InAg7O4 (P2/m)

This crystal was modelled from InCu7O4 (P2/m; itself made from Cu2O by substitution) by replacing Cu by Ag.

The geometry is from PBEsol (Quantum ESPRESSO, 50 Ry cutoff) under symmetry constraints. Values from the machine-learned potential SevenNet-l3i5 follow a separate relaxation.

Computing times, on virtual CPUs of a shared server
Method | k-points | One run
PBEsol (Quantum ESPRESSO) | 6×4×4 | 2.4 min on 16 CPUs
TPSS (VASP) | 6×4×4 | not given
SevenNet-l3i5 | n/a | under 1 s on 1 CPU
One run is the wall time to compute the 12-atom cell from scratch, at fixed geometry with those k-points, plus any analysis of its bands, orbitals and charges, which differs between methods.

The crystal is monoclinic (P2/m). Its primitive cell in POSCAR format:
InAg7O4
1.0
4.7605 0 -0.5574
0 6.0826 0
-0.782 0 7.4052
O Ag In
4 7 1
Direct
0.2628 0.5 0.7322
0.6984 0 0.7791
0.3016 0 0.2209
0.7372 0.5 0.2678
0.5 0.5 0
0.9885 0.7484 0.774
0.9885 0.2516 0.774
0.5 0 0.5
0.0115 0.2516 0.226
0.5 0 0
0.0115 0.7484 0.226
0.5 0.5 0.5

At 0 K, SevenNet-l3i5 finds a vibration that is very soft or unstable.

Property | Method and value
Band gap (eV) | PBEsol gives 0.28
Formation energy (eV/atom) | PBEsol gives −0.121, SevenNet-l3i5 gives −0.143
Volume per atom (Å³) | PBEsol gives 17.65, SevenNet-l3i5 gives 18.99
Bulk modulus (GPa) | SevenNet-l3i5 gives 38